Relaxed structures: MgCdTeSe

In MgCdTeSe, every Mg atom was replaced by Zn, Sn, Hg or Pb. Each began in the structure of MgCdTeSe, and the atoms and the lattice relaxed within its symmetry.

MgCdTeSe (P4/mmm), unstable to distortion according to a learned potential, relaxed in r2SCAN (VASP):
{"group": "P4/mmm", "cell": {"a": 4.127, "c": 5.797}, "sites": [["Cd", "1c", 0.5, 0.5, 0], ["Mg", "1b", 0, 0, 0.5], ["Se", "1a", 0, 0, 0], ["Te", "1d", 0.5, 0.5, 0.5]]}

MgCdTeSe (P4/mmm), unstable to distortion according to a learned potential, relaxed in PBEsol (GPAW):
{"group": "P4/mmm", "cell": {"a": 4.092, "c": 5.721}, "sites": [["Cd", "1c", 0.5, 0.5, 0], ["Mg", "1b", 0, 0, 0.5], ["Se", "1a", 0, 0, 0], ["Te", "1d", 0.5, 0.5, 0.5]]}

MgCdTeSe (P4/mmm), unstable to distortion according to a learned potential, relaxed in PBEsol+D3(BJ) (VASP):
{"group": "P4/mmm", "cell": {"a": 4.041, "c": 5.668}, "sites": [["Cd", "1c", 0.5, 0.5, 0], ["Mg", "1b", 0, 0, 0.5], ["Se", "1a", 0, 0, 0], ["Te", "1d", 0.5, 0.5, 0.5]]}

ZnCdTeSe (P4/mmm), unstable to distortion according to a learned potential, relaxed in r2SCAN (VASP):
{"group": "P4/mmm", "cell": {"a": 4.001, "c": 5.883}, "sites": [["Cd", "1c", 0.5, 0.5, 0], ["Se", "1a", 0, 0, 0], ["Te", "1d", 0.5, 0.5, 0.5], ["Zn", "1b", 0, 0, 0.5]]}

ZnCdTeSe (P4/mmm), unstable to distortion according to a learned potential, relaxed in PBEsol (GPAW):
{"group": "P4/mmm", "cell": {"a": 3.959, "c": 5.761}, "sites": [["Cd", "1c", 0.5, 0.5, 0], ["Se", "1a", 0, 0, 0], ["Te", "1d", 0.5, 0.5, 0.5], ["Zn", "1b", 0, 0, 0.5]]}

SnCdTeSe (P4/mmm), unstable to distortion according to a learned potential, relaxed in r2SCAN (VASP):
{"group": "P4/mmm", "cell": {"a": 4.323, "c": 5.921}, "sites": [["Cd", "1c", 0.5, 0.5, 0], ["Se", "1a", 0, 0, 0], ["Sn", "1b", 0, 0, 0.5], ["Te", "1d", 0.5, 0.5, 0.5]]}

HgCdTeSe (P4/mmm), unstable to distortion according to a learned potential, relaxed in r2SCAN (VASP):
{"group": "P4/mmm", "cell": {"a": 4.151, "c": 6.008}, "sites": [["Cd", "1c", 0.5, 0.5, 0], ["Hg", "1b", 0, 0, 0.5], ["Se", "1a", 0, 0, 0], ["Te", "1d", 0.5, 0.5, 0.5]]}

PbCdTeSe (P4/mmm), unstable to distortion according to a learned potential, relaxed in r2SCAN (VASP):
{"group": "P4/mmm", "cell": {"a": 4.412, "c": 5.998}, "sites": [["Cd", "1c", 0.5, 0.5, 0], ["Pb", "1b", 0, 0, 0.5], ["Se", "1a", 0, 0, 0], ["Te", "1d", 0.5, 0.5, 0.5]]}

PbCdTeSe (P4/mmm), unstable to distortion according to a learned potential, relaxed in PBEsol (GPAW):
{"group": "P4/mmm", "cell": {"a": 4.342, "c": 5.919}, "sites": [["Cd", "1c", 0.5, 0.5, 0], ["Pb", "1b", 0, 0, 0.5], ["Se", "1a", 0, 0, 0], ["Te", "1d", 0.5, 0.5, 0.5]]}

PbCdTeSe (P4/mmm), unstable to distortion according to a learned potential, relaxed in PBEsol+D3(BJ) (VASP):
{"group": "P4/mmm", "cell": {"a": 4.293, "c": 5.863}, "sites": [["Cd", "1c", 0.5, 0.5, 0], ["Pb", "1b", 0, 0, 0.5], ["Se", "1a", 0, 0, 0], ["Te", "1d", 0.5, 0.5, 0.5]]}
